Relaxed structures from a DFT study of Si on As's site in As2Se3 (C2/m)

They can include metastable forms and reference structures, such as a clean host or a free molecule. Learned potentials proposed many of the starting structures, and made any amorphous part.

A periodic cell (As19Se30Si, charge -1), relaxed in r2SCAN+rVV10 with forces of up to 0.12 eV/Å left:
50
Lattice="-0.8078 0 9.4708 6.8407 -9.333 0.0162 6.8407 9.333 0.0162" pbc="T T T"
Se 4.964 -1.836 0.336
Se 4.964 1.844 0.336
Se 5.035 -5.54 0.405
Se 11.826 0.005 0.353
Se 5.036 5.547 0.407
As 9.597 -3.668 1.339
As 2.655 -1.87 1.32
As 9.539 0.005 1.308
As 2.652 1.879 1.316
As 9.595 3.679 1.335
Se 6.965 -7.434 2.717
Se 7.014 -3.714 2.744
Se 6.975 0.003 2.691
Se 7.014 3.721 2.741
Se 6.965 7.439 2.718
Se 3.388 -3.745 3.233
Se 10.221 -1.818 3.218
Se 10.219 1.823 3.219
Se 3.386 3.749 3.236
Se 3.217 0.002 3.342
Si 0.977 0.002 3.849
As 8.007 -5.555 4.102
As 7.966 -1.837 4.053
As 7.964 1.844 4.052
As 8.009 5.56 4.1
As 12.661 0.003 5.27
As 4.904 -5.614 5.429
As 4.76 -1.872 5.431
As 4.76 1.879 5.43
As 4.905 5.623 5.43
Se 9.495 -3.68 6.28
Se 2.539 -1.889 6.32
Se 2.539 1.896 6.319
Se 9.494 3.687 6.279
Se 9.559 0.002 6.367
Se 6.037 -7.43 6.787
Se 5.819 -3.738 6.772
Se 5.728 0.003 6.792
Se 5.819 3.744 6.772
Se 6.038 7.436 6.788
As 10.136 -1.719 8.043
As 10.135 1.725 8.043
As 3.354 -3.768 8.246
As 3.274 0.003 8.152
As 3.355 3.774 8.247
Se 7.891 -1.878 9.126
Se 7.889 1.88 9.126
Se 7.866 -5.579 9.199
Se 0.951 0.001 9.207
Se 7.867 5.582 9.198

A periodic cell (As19Se30Si, charge +1), relaxed in r2SCAN+rVV10 with forces of up to 0.16 eV/Å left:
50
Lattice="-0.8078 0 9.4708 6.8407 -9.333 0.0162 6.8407 9.333 0.0162" pbc="T T T"
Se 5.017 5.558 0.249
Se 5.015 -5.552 0.253
Se 4.934 -1.856 0.273
Se 11.885 0.002 0.3
Se 4.937 1.866 0.27
As 9.448 -3.715 1.345
As 2.663 -1.877 1.334
As 9.526 0.003 1.324
As 2.667 1.885 1.337
As 9.449 3.725 1.35
Se 7.123 -3.752 2.713
Se 7.133 0.004 2.663
Se 7.12 3.762 2.717
Se 3.49 -3.725 3.144
Se 3.72 0.002 3.085
Se 3.493 3.734 3.144
Se 7.201 -7.713 3.161
Se 10.302 -1.855 3.197
Se 10.302 1.862 3.198
Se 7.199 7.727 3.18
As 8.062 -1.861 4.059
As 8.061 1.87 4.058
As 8.16 -5.612 4.202
Si 1.766 0.01 4.237
As 8.162 5.619 4.21
As 4.848 -1.842 5.315
As 4.843 1.843 5.308
As 4.804 -5.619 5.412
As 11.617 0.003 5.42
As 4.797 5.623 5.408
Se 2.477 -1.744 6.025
Se 2.468 1.744 6.021
Se 9.392 -3.691 6.27
Se 9.394 0.004 6.322
Se 9.396 3.697 6.272
Se 5.778 0.004 6.694
Se 5.703 3.682 6.743
Se 5.764 -7.463 6.791
Se 5.71 -3.681 6.75
Se 5.759 7.469 6.791
As 3.279 -3.819 8.202
As 10.153 -1.828 8.176
As 3.263 -0.001 8.196
As 10.154 1.832 8.179
As 3.279 3.821 8.206
Se 7.796 -5.572 9.239
Se 7.81 -1.848 9.195
Se 0.992 0.003 9.155
Se 7.815 1.854 9.193
Se 7.798 5.577 9.235

A periodic cell (As19Se30Si, net moment 1 μB), relaxed in r2SCAN+rVV10 with forces of up to 0.15 eV/Å left:
50
Lattice="-0.8078 0 9.4708 6.8407 -9.333 0.0162 6.8407 9.333 0.0162" pbc="T T T"
Se 5.032 -5.539 0.288
Se 4.988 -1.856 0.266
Se 11.887 0.007 0.312
Se 4.991 1.873 0.27
Se 5.027 5.551 0.288
As 9.504 -3.735 1.321
As 2.678 -1.859 1.322
As 9.553 0.007 1.32
As 2.679 1.872 1.322
As 9.507 3.748 1.323
Se 7.104 -3.747 2.712
Se 7.11 0.006 2.67
Se 7.109 3.761 2.713
Se 7.171 -7.578 2.979
Se 7.171 7.588 2.98
Se 3.582 0.007 3.139
Se 3.457 -3.727 3.173
Se 10.294 -1.864 3.201
Se 10.297 1.874 3.203
Se 3.454 3.736 3.171
As 8.045 -1.87 4.05
As 8.047 1.88 4.049
Si 1.512 0.005 4.147
As 8.107 -5.6 4.165
As 8.111 5.612 4.168
As 4.841 -5.583 5.421
As 4.8 -1.838 5.37
As 11.694 0.006 5.419
As 4.799 1.851 5.373
As 4.842 5.596 5.421
Se 2.513 -1.825 6.155
Se 2.511 1.841 6.155
Se 9.432 -3.702 6.285
Se 9.463 0.006 6.319
Se 9.431 3.713 6.284
Se 5.791 0.005 6.731
Se 5.815 -7.452 6.773
Se 5.773 -3.699 6.772
Se 5.771 3.713 6.774
Se 5.815 7.463 6.774
As 3.317 -3.766 8.167
As 10.185 -1.853 8.181
As 3.308 0.009 8.181
As 10.185 1.863 8.18
As 3.313 3.772 8.167
Se 7.835 -5.582 9.195
Se 7.855 -1.853 9.171
Se 1.001 0.001 9.158
Se 7.856 1.864 9.172
Se 7.838 5.593 9.198

A periodic cell (As19Se30Si, charge -1), relaxed in r2SCAN+rVV10:
50
Lattice="-0.8078 0 9.4708 6.8407 -9.333 0.0162 6.8407 9.333 0.0162" pbc="T T T"
Se 5.031 -1.781 0.235
Se 5.033 1.779 0.233
Se 5.01 -5.569 0.316
Se 11.854 -0.001 0.33
Se 5.01 5.568 0.316
As 2.731 -1.825 1.239
As 2.727 1.826 1.235
As 9.528 -3.765 1.337
As 9.52 0 1.336
As 9.524 3.767 1.339
Se 7.086 -7.461 2.703
Se 7.077 -0.002 2.734
Se 7.079 7.457 2.706
Se 7.085 -3.763 2.766
Se 7.082 3.765 2.765
Se 3.49 -3.716 3.187
Se 10.28 -1.871 3.219
Se 3.436 0 3.195
Se 10.279 1.869 3.218
Se 3.491 3.712 3.189
As 1.188 -0.003 4.031
As 8.117 -5.655 4.103
As 8.048 -1.88 4.101
As 8.044 1.878 4.096
As 8.118 5.658 4.107
As 4.825 -5.587 5.411
As 11.63 -0.002 5.43
As 4.817 5.585 5.405
As 4.833 -1.876 5.49
As 4.832 1.876 5.484
Se 9.422 -3.749 6.288
Se 2.581 -1.792 6.339
Se 9.397 0.001 6.311
Se 2.583 1.791 6.338
Se 9.427 3.748 6.29
Se 5.785 -7.468 6.746
Se 5.782 7.462 6.745
Se 5.789 -3.752 6.798
Se 5.789 3.751 6.794
Se 5.756 -0.002 6.867
Si 3.359 0 8.108
As 3.337 -3.713 8.157
As 10.17 -1.877 8.211
As 10.17 1.877 8.21
As 3.34 3.705 8.158
Se 1.066 0.001 9.092
Se 7.859 -5.607 9.184
Se 7.845 -1.884 9.202
Se 7.845 1.879 9.201
Se 7.857 5.609 9.185

A periodic cell (As19Se30Si, charge +1), relaxed in r2SCAN+rVV10:
50
Lattice="-0.8078 0 9.4708 6.8407 -9.333 0.0162 6.8407 9.333 0.0162" pbc="T T T"
Se 5.038 -1.73 0.17
Se 5.039 1.731 0.17
Se 5.051 -5.591 0.321
Se 11.858 0.001 0.317
Se 5.052 5.592 0.32
As 9.567 -3.715 1.304
As 2.735 -1.854 1.259
As 9.544 0.001 1.334
As 2.736 1.857 1.258
As 9.567 3.716 1.305
Se 7.069 -7.464 2.612
Se 7.069 7.463 2.612
Se 7.061 -3.74 2.696
Se 7.065 -0.001 2.74
Se 7.062 3.74 2.697
Se 3.444 -3.688 3.231
Se 10.275 -1.879 3.235
Se 3.401 -0.001 3.216
Se 10.275 1.877 3.235
Se 3.443 3.685 3.232
As 8.013 -5.634 4.039
As 1.133 0 3.985
As 8.014 5.633 4.04
As 8.031 -1.886 4.085
As 8.03 1.884 4.085
As 4.821 -5.619 5.39
As 4.794 -1.888 5.384
As 11.666 0.001 5.436
As 4.795 1.886 5.384
As 4.821 5.62 5.387
Se 9.434 -3.756 6.305
Se 9.438 0 6.343
Se 9.434 3.756 6.306
Se 2.61 -1.739 6.43
Se 2.611 1.738 6.431
Se 5.81 -3.726 6.72
Se 5.809 3.726 6.719
Se 5.791 -7.464 6.78
Se 5.792 7.464 6.777
Se 5.573 0 6.901
Si 3.367 0 8.098
As 3.377 -3.763 8.158
As 10.207 -1.862 8.179
As 10.207 1.861 8.18
As 3.378 3.762 8.157
Se 1.15 -0.002 9.072
Se 7.897 -5.598 9.172
Se 7.877 -1.878 9.198
Se 7.876 1.875 9.2
Se 7.897 5.595 9.172

A periodic cell (As19Se30Si, atomic moments summing to 0.6 μB), relaxed in r2SCAN+rVV10:
50
Lattice="-0.8078 0 9.4708 6.8407 -9.333 0.0162 6.8407 9.333 0.0162" pbc="T T T"
Se 5.042 -1.758 0.205
Se 5.045 1.741 0.203
Se 5.025 -5.594 0.33
Se 11.846 -0.007 0.332
Se 5.031 5.579 0.328
As 9.551 -3.754 1.332
As 2.741 -1.847 1.268
As 9.518 -0.006 1.347
As 2.74 1.835 1.261
As 9.541 3.742 1.334
Se 7.077 -7.477 2.663
Se 7.066 -3.765 2.739
Se 7.062 3.75 2.74
Se 7.066 7.459 2.669
Se 7.071 -0.012 2.759
Se 3.481 -3.717 3.199
Se 10.284 -1.883 3.233
Se 3.445 -0.008 3.216
Se 10.281 1.866 3.229
Se 3.483 3.693 3.207
As 1.18 -0.01 4.006
As 8.073 -5.644 4.057
As 8.052 -1.895 4.104
As 8.047 1.875 4.099
As 8.074 5.631 4.059
As 4.831 -5.618 5.411
As 11.639 -0.007 5.436
As 4.82 5.603 5.401
As 4.845 -1.9 5.469
As 4.847 1.885 5.468
Se 9.428 -3.768 6.299
Se 9.409 -0.007 6.33
Se 9.431 3.749 6.297
Se 2.622 -1.771 6.392
Se 2.624 1.754 6.394
Se 5.78 -7.48 6.775
Se 5.806 -3.769 6.786
Se 5.808 3.754 6.775
Se 5.78 7.462 6.766
Se 5.684 -0.013 6.908
Si 3.367 -0.005 8.117
As 3.355 -3.746 8.164
As 10.183 -1.875 8.206
As 10.179 1.861 8.207
As 3.365 3.724 8.162
Se 1.129 -0.004 9.083
Se 7.883 -5.615 9.185
Se 7.856 -1.892 9.213
Se 7.853 1.869 9.213
Se 7.876 5.598 9.187

A periodic cell (As19Se30Si, charge +1), relaxed in r2SCAN+rVV10:
50
Lattice="-0.8078 0 9.4708 6.8407 -9.333 0.0162 6.8407 9.333 0.0162" pbc="T T T"
Se 5.054 -1.712 0.12
Se 5.02 1.749 0.178
Se 5.076 -5.585 0.284
Se 11.874 -0.016 0.344
Se 5.029 5.584 0.347
As 2.766 -1.807 1.211
As 9.58 3.698 1.23
As 9.539 -3.719 1.314
As 2.729 1.891 1.258
As 9.553 -0.017 1.373
Se 7.041 -7.474 2.627
Se 7.019 -3.723 2.686
Se 7.067 0.016 2.719
Se 7.097 3.785 2.741
Se 7.104 7.443 2.657
Se 10.25 -1.889 3.232
Se 3.424 0.022 3.195
Se 3.402 3.704 3.201
Se 10.29 1.857 3.253
Se 3.523 -3.687 3.373
As 7.984 -5.633 4.021
As 1.16 0.005 3.989
As 7.995 -1.877 4.071
As 8.047 1.895 4.087
As 8.045 5.644 4.114
As 4.64 -2.002 5.179
As 4.773 -5.657 5.349
As 11.674 -0.013 5.449
As 4.847 1.879 5.441
As 4.841 5.615 5.417
Se 9.437 -3.745 6.308
Se 9.407 3.716 6.326
Se 2.565 -1.765 6.393
Se 9.448 -0.014 6.369
Se 2.629 1.754 6.416
Se 5.749 -3.735 6.598
Se 5.786 -7.492 6.8
Se 5.812 3.759 6.779
Se 5.795 7.456 6.803
Se 5.574 0.036 6.899
As 3.379 -3.763 8.1
Si 3.424 0.025 8.051
As 10.195 -1.858 8.19
As 10.26 1.834 8.186
As 3.374 3.785 8.17
Se 1.191 -0.03 9.056
Se 7.875 -5.593 9.163
Se 7.864 -1.851 9.201
Se 7.886 1.898 9.228
Se 7.908 5.585 9.156

A periodic cell (As19Se30Si, charge +1), relaxed in r2SCAN+rVV10:
50
Lattice="-0.8078 0 9.4708 6.8407 -9.333 0.0162 6.8407 9.333 0.0162" pbc="T T T"
Se 4.977 1.758 0.112
Se 4.982 5.58 0.218
Se 5.097 -1.836 0.345
Se 5.039 -5.6 0.371
Se 11.855 0.027 0.353
As 2.726 1.831 1.241
As 9.403 -3.664 1.278
As 2.713 -1.908 1.336
As 9.543 3.725 1.313
As 9.52 0.04 1.357
Se 7.061 7.468 2.609
Se 7.061 -3.706 2.664
Se 7.014 0.076 2.661
Se 7.003 3.759 2.657
Se 7.086 -7.46 2.765
Se 3.385 -3.677 3.227
Se 10.201 -1.817 3.23
Se 3.43 -0.023 3.183
Se 10.213 1.926 3.276
Se 3.512 3.74 3.256
As 7.916 -1.855 3.997
As 1.181 0.001 4.035
As 7.941 5.63 4.011
As 7.944 1.904 4.052
As 8.135 -5.718 4.238
As 4.576 2.046 5.148
As 4.741 5.705 5.345
As 4.87 -5.559 5.415
As 11.622 0.05 5.411
As 4.856 -1.839 5.502
Se 2.381 1.93 6.111
Se 9.337 -3.639 6.299
Se 9.48 3.804 6.332
Se 9.414 0.067 6.359
Se 2.656 -1.692 6.523
Se 5.671 3.782 6.601
Se 5.811 -7.439 6.758
Se 5.85 -3.704 6.805
Se 5.743 7.519 6.764
Se 5.469 0.093 6.941
As 3.229 3.882 8.058
As 3.38 -3.813 8.198
As 10.204 -1.807 8.209
As 10.19 1.864 8.185
Si 3.496 -0.2 8.329
Se 1.228 0.025 9.042
Se 7.792 -5.561 9.192
Se 7.833 -1.804 9.2
Se 7.865 1.902 9.176
Se 7.893 5.579 9.164

A periodic cell (As39Se60Si, charge -1), relaxed in r2SCAN+rVV10:
100
Lattice="-13.6814 0 -0.0324 -6.0329 9.333 -9.487 -6.0329 -9.333 -9.487" pbc="T T T"
Se -13.871 0.002 -18.659
As -16.219 0.005 -17.674
Se -18.675 0.003 -16.265
Se -11.824 -1.868 -16.232
Se -11.825 1.869 -16.234
Se -15.452 -1.861 -15.805
Se -22.274 -0.002 -15.82
Se -15.449 1.866 -15.809
As -17.688 -1.865 -14.886
As -10.826 0.002 -14.87
As -17.686 1.875 -14.891
As -10.796 -3.717 -14.846
As -10.801 3.714 -14.841
As -14.108 -3.739 -13.619
As -20.912 -1.862 -13.559
As -14.109 -0.002 -13.616
As -20.91 1.86 -13.555
As -14.111 3.739 -13.621
Se -9.466 -5.604 -12.686
Se -16.335 -3.735 -12.678
Se -16.341 0.005 -12.672
Se -16.333 3.74 -12.673
Se -9.474 5.605 -12.678
Se -9.48 -1.826 -12.626
Se -9.48 1.828 -12.622
Se -13.096 -1.867 -12.254
Se -13.097 1.867 -12.258
Se -13.091 -5.596 -12.246
Se -19.935 -3.749 -12.238
Se -19.938 3.752 -12.231
Se -13.092 5.598 -12.248
Se -19.963 -0.002 -12.141
Si -8.681 0 -10.864
As -8.706 -7.464 -10.79
As -15.554 -5.603 -10.813
As -8.705 -3.697 -10.818
As -15.56 -1.872 -10.815
As -15.562 1.867 -10.816
As -8.71 3.695 -10.812
As -15.55 5.599 -10.812
As -8.707 7.459 -10.789
Se -11.02 -0.001 -9.879
Se -11.044 -7.463 -9.819
Se -17.888 -5.609 -9.83
Se -11.045 -3.733 -9.833
Se -17.892 -1.881 -9.844
Se -17.893 1.87 -9.85
Se -11.048 3.728 -9.831
Se -17.886 5.605 -9.831
Se -11.044 7.465 -9.817
Se -14.678 -7.463 -9.185
Se -7.839 -5.587 -9.176
Se -14.681 -3.736 -9.187
Se -7.827 -1.811 -9.245
Se -14.686 0 -9.188
Se -7.828 1.818 -9.24
Se -14.68 3.743 -9.184
Se -7.843 5.591 -9.171
Se -14.677 7.474 -9.185
As -10.151 -1.812 -8.274
As -10.154 1.817 -8.273
As -17.016 -7.466 -8.198
As -10.168 -5.572 -8.197
As -17.016 -3.74 -8.197
As -17.023 0.002 -8.218
As -17.017 3.744 -8.202
As -10.173 5.579 -8.192
As -17.014 7.474 -8.2
Se -12.644 -5.591 -6.778
Se -12.645 -1.857 -6.798
Se -5.8 0 -6.76
Se -12.644 1.859 -6.8
Se -12.646 5.595 -6.774
Se -5.786 -3.742 -6.738
Se -5.791 3.742 -6.738
Se -16.246 -1.863 -6.358
Se -9.401 -0.001 -6.356
Se -16.246 1.856 -6.36
Se -16.23 5.597 -6.353
Se -16.233 -5.607 -6.346
Se -9.398 -3.727 -6.331
Se -9.401 3.728 -6.334
As -11.632 -3.711 -5.429
As -4.794 -1.865 -5.388
As -11.645 0.004 -5.442
As -4.795 1.869 -5.389
As -11.633 3.722 -5.427
As -14.891 -3.72 -4.136
As -8.062 -1.866 -4.122
As -14.89 -0.005 -4.13
As -8.06 1.866 -4.12
As -14.884 3.707 -4.143
Se -10.289 -1.86 -3.193
Se -3.442 0 -3.176
Se -10.289 1.864 -3.195
Se -13.885 -1.861 -2.763
Se -7.052 0.001 -2.752
Se -13.885 1.856 -2.767
As -9.515 -0.001 -1.329
Se -11.851 -0.003 -0.348

A periodic cell (As39Se60Si, atomic moments summing to 0.6 μB), relaxed in r2SCAN+rVV10:
100
Lattice="-13.6814 0 -0.0324 -6.0329 9.333 -9.487 -6.0329 -9.333 -9.487" pbc="T T T"
Se -13.87 0.002 -18.651
As -16.215 0.002 -17.673
Se -11.832 -1.866 -16.251
Se -11.832 1.866 -16.25
Se -18.673 0.001 -16.249
Se -15.444 -1.87 -15.81
Se -22.282 -0.002 -15.82
Se -15.441 1.866 -15.81
As -10.825 -3.721 -14.865
As -17.676 -1.871 -14.884
As -10.84 0.001 -14.887
As -17.675 1.878 -14.886
As -10.827 3.723 -14.863
As -14.096 -3.74 -13.608
As -20.904 -1.869 -13.561
As -14.109 -0.003 -13.603
As -20.906 1.863 -13.562
As -14.098 3.734 -13.61
Se -9.464 -5.589 -12.665
Se -16.326 -3.74 -12.68
Se -16.34 0.003 -12.666
Se -16.324 3.742 -12.678
Se -9.464 5.591 -12.662
Se -9.442 -1.776 -12.574
Se -9.445 1.778 -12.572
Se -13.087 -5.599 -12.237
Se -19.919 -3.755 -12.243
Se -13.102 -1.867 -12.239
Se -13.101 1.863 -12.241
Se -19.919 3.749 -12.243
Se -13.088 5.597 -12.238
Se -20.026 -0.003 -12.084
As -8.699 -7.467 -10.789
As -15.547 -5.607 -10.812
As -8.698 -3.731 -10.808
As -15.552 -1.873 -10.814
Si -8.685 -0.002 -10.838
As -15.551 1.868 -10.814
As -8.7 3.725 -10.806
As -15.545 5.601 -10.811
As -8.7 7.459 -10.788
Se -10.964 -0.002 -9.908
Se -11.036 -7.466 -9.818
Se -17.881 -5.605 -9.824
Se -11.034 -3.734 -9.829
Se -17.885 -1.879 -9.813
Se -17.884 1.875 -9.814
Se -11.035 3.728 -9.83
Se -17.879 5.598 -9.823
Se -11.036 7.462 -9.817
Se -7.834 -1.758 -9.275
Se -7.837 1.759 -9.277
Se -14.673 -7.464 -9.184
Se -7.828 -5.585 -9.167
Se -14.671 -3.733 -9.189
Se -14.674 0 -9.194
Se -14.668 3.738 -9.189
Se -7.83 5.587 -9.163
Se -14.672 7.47 -9.184
As -17.009 -7.47 -8.202
As -10.165 -5.586 -8.19
As -17 -3.737 -8.197
As -10.155 -1.833 -8.243
As -17.005 0.003 -8.198
As -10.159 1.836 -8.245
As -17 3.741 -8.199
As -10.166 5.589 -8.188
As -17.008 7.475 -8.202
Se -12.632 -5.591 -6.773
Se -12.625 -1.859 -6.803
Se -12.625 1.859 -6.805
Se -12.634 5.592 -6.77
Se -5.784 -3.74 -6.737
Se -5.783 -0.001 -6.735
Se -5.782 3.737 -6.735
Se -16.239 -5.62 -6.316
Se -9.388 -3.723 -6.343
Se -16.233 -1.87 -6.337
Se -9.4 -0.001 -6.343
Se -16.23 1.864 -6.337
Se -9.386 3.718 -6.348
Se -16.239 5.615 -6.316
As -11.62 -3.712 -5.426
As -4.78 -1.865 -5.372
As -11.634 0.003 -5.428
As -4.776 1.868 -5.37
As -11.619 3.718 -5.427
As -14.881 -3.724 -4.138
As -8.05 -1.866 -4.113
As -14.879 -0.005 -4.132
As -8.049 1.862 -4.113
As -14.883 3.715 -4.141
Se -10.28 -1.861 -3.19
Se -3.43 -0.001 -3.167
Se -10.28 1.864 -3.192
Se -13.88 -1.864 -2.765
Se -13.881 1.859 -2.768
Se -7.049 -0.001 -2.741
As -9.509 -0.003 -1.325
Se -11.849 -0.003 -0.343

A periodic cell (As39Se60Si, charge +1), relaxed in r2SCAN+rVV10:
100
Lattice="-13.6814 0 -0.0324 -6.0329 9.333 -9.487 -6.0329 -9.333 -9.487" pbc="T T T"
Se -13.891 0 -18.646
As -16.227 0.003 -17.683
Se -11.857 -1.868 -16.278
Se -11.859 1.871 -16.277
Se -18.692 0 -16.231
Se -15.44 -1.872 -15.814
Se -22.306 0.002 -15.825
Se -15.44 1.873 -15.813
As -10.871 -3.729 -14.88
As -17.676 -1.881 -14.881
As -10.883 0.001 -14.913
As -17.676 1.879 -14.882
As -10.874 3.73 -14.88
As -14.101 -3.739 -13.611
As -20.945 -1.886 -13.628
As -14.138 0 -13.603
As -20.942 1.888 -13.627
As -14.103 3.739 -13.613
Se -9.486 -5.575 -12.652
Se -16.336 -3.742 -12.681
Se -16.37 -0.002 -12.653
Se -16.336 3.74 -12.681
Se -9.488 5.573 -12.65
Se -9.439 -1.738 -12.529
Se -9.438 1.738 -12.531
Se -19.922 -3.734 -12.282
Se -19.921 3.738 -12.282
Se -13.09 -5.6 -12.238
Se -13.118 -1.862 -12.233
Se -13.119 1.861 -12.234
Se -13.09 5.6 -12.24
Se -20.13 0.001 -12.073
Si -8.698 -0.001 -10.857
As -8.707 -7.467 -10.795
As -15.547 -5.608 -10.819
As -8.695 -3.757 -10.793
As -15.54 -1.871 -10.817
As -15.538 1.868 -10.817
As -8.698 3.751 -10.795
As -15.544 5.603 -10.819
As -8.708 7.462 -10.795
Se -10.944 -0.001 -9.927
Se -11.041 -7.46 -9.826
Se -17.882 -5.586 -9.83
Se -11.033 -3.731 -9.832
Se -17.884 -1.875 -9.788
Se -17.884 1.876 -9.787
Se -11.033 3.729 -9.834
Se -17.88 5.586 -9.828
Se -11.041 7.463 -9.826
Se -7.857 -1.722 -9.308
Se -7.856 1.721 -9.308
Se -14.678 -7.467 -9.183
Se -7.83 -5.581 -9.156
Se -14.668 -3.729 -9.196
Se -14.662 0 -9.198
Se -14.666 3.729 -9.197
Se -7.832 5.579 -9.155
Se -14.677 7.466 -9.184
As -17.013 -7.47 -8.214
As -10.172 -5.595 -8.187
As -16.998 -3.722 -8.214
As -10.169 -1.845 -8.228
As -16.984 0.001 -8.174
As -10.171 1.85 -8.225
As -16.998 3.724 -8.215
As -10.173 5.599 -8.186
As -17.012 7.475 -8.213
Se -12.638 -5.591 -6.776
Se -12.62 -1.859 -6.81
Se -12.621 1.862 -6.81
Se -12.64 5.592 -6.775
Se -5.79 -3.725 -6.743
Se -5.771 0.002 -6.723
Se -5.789 3.728 -6.745
Se -9.378 -3.717 -6.356
Se -9.381 3.721 -6.355
Se -16.253 -5.64 -6.258
Se -16.219 -1.874 -6.319
Se -9.394 0.001 -6.333
Se -16.217 1.874 -6.316
Se -16.25 5.641 -6.258
As -11.618 -3.716 -5.423
As -4.772 -1.867 -5.353
As -11.628 0 -5.418
As -4.769 1.868 -5.353
As -11.619 3.717 -5.422
As -14.905 -3.726 -4.158
As -14.903 3.727 -4.16
As -8.055 -1.863 -4.122
As -14.884 0 -4.14
As -8.054 1.862 -4.12
Se -10.292 -1.864 -3.19
Se -3.442 -0.002 -3.161
Se -10.292 1.863 -3.19
Se -13.891 -1.872 -2.777
Se -13.891 1.87 -2.778
Se -7.055 -0.001 -2.74
As -9.505 -0.003 -1.331
Se -11.85 0 -0.342

A periodic cell (As39Se60Si, charge +1), relaxed in r2SCAN+rVV10:
100
Lattice="-13.6814 0 -0.0324 -6.0329 9.333 -9.487 -6.0329 -9.333 -9.487" pbc="T T T"
Se -13.906 0.005 -18.644
As -16.246 0.017 -17.686
Se -11.863 -1.859 -16.264
Se -18.716 0.018 -16.255
Se -11.884 1.884 -16.299
Se -15.475 -1.866 -15.825
Se -22.325 0.037 -15.835
Se -15.464 1.879 -15.826
As -17.707 -1.858 -14.901
As -10.897 0.03 -14.924
As -17.702 1.902 -14.913
As -10.894 3.75 -14.915
As -10.888 -3.691 -14.833
As -21.068 -1.959 -13.775
As -14.129 -3.727 -13.606
As -14.157 0.003 -13.601
As -20.902 1.877 -13.576
As -14.116 3.756 -13.619
Se -16.362 -3.724 -12.684
Se -16.386 0.025 -12.658
Se -16.338 3.762 -12.688
Se -9.477 5.587 -12.664
Se -9.516 -5.595 -12.639
Se -9.479 -1.717 -12.547
Se -9.43 1.757 -12.542
Se -19.978 -3.743 -12.371
Se -13.097 5.616 -12.25
Se -13.123 -5.583 -12.23
Se -13.15 -1.857 -12.23
Se -13.141 1.869 -12.232
Se -19.913 3.765 -12.247
Se -20.158 0.031 -12.079
Si -8.676 0.019 -10.885
As -8.718 -7.466 -10.799
As -15.575 -5.592 -10.836
As -8.706 -3.75 -10.831
As -15.577 -1.859 -10.826
As -15.534 1.879 -10.837
As -8.708 3.769 -10.795
As -15.55 5.622 -10.833
As -8.725 7.47 -10.795
Se -10.933 0.007 -9.951
Se -17.917 -5.592 -9.853
Se -11.056 -7.455 -9.827
Se -11.042 -3.721 -9.845
Se -17.917 -1.846 -9.807
Se -17.897 1.939 -9.783
Se -11.047 3.741 -9.849
Se -17.883 5.606 -9.837
Se -11.059 7.474 -9.835
Se -7.859 -1.709 -9.335
Se -7.876 1.739 -9.304
Se -14.704 -7.438 -9.197
Se -7.84 -5.571 -9.185
Se -14.706 -3.713 -9.206
Se -14.684 0.008 -9.21
Se -14.666 3.74 -9.219
Se -7.85 5.6 -9.152
Se -14.682 7.491 -9.192
As -10.173 -1.828 -8.262
As -17.009 3.72 -8.26
As -17.043 -7.434 -8.232
As -10.181 -5.577 -8.204
As -17.035 -3.715 -8.223
As -17.007 0.001 -8.187
As -10.186 1.865 -8.239
As -10.192 5.612 -8.198
As -17.02 7.519 -8.228
Se -12.646 -5.57 -6.809
Se -5.832 -3.711 -6.771
Se -12.631 -1.849 -6.85
Se -12.654 1.873 -6.832
Se -12.668 5.608 -6.791
Se -5.795 0.021 -6.739
Se -5.781 3.778 -6.721
Se -9.397 -3.708 -6.363
Se -16.261 -1.865 -6.362
Se -9.418 0.016 -6.35
Se -9.411 3.726 -6.375
Se -16.292 -5.61 -6.33
Se -16.239 1.871 -6.328
Se -16.235 5.681 -6.149
As -11.636 -3.692 -5.457
As -11.655 0.014 -5.457
As -11.652 3.727 -5.451
As -4.81 -1.85 -5.387
As -4.78 1.884 -5.364
As -14.943 3.691 -4.175
As -14.88 -3.725 -4.128
As -8.066 -1.849 -4.12
As -14.887 -0.009 -4.122
As -8.076 1.876 -4.115
Se -10.297 -1.848 -3.194
Se -3.451 -0.002 -3.167
Se -10.31 1.873 -3.193
Se -13.893 -1.867 -2.755
Se -13.911 1.857 -2.765
Se -7.075 0.019 -2.735
As -9.511 0.012 -1.342
Se -11.87 -0.021 -0.345
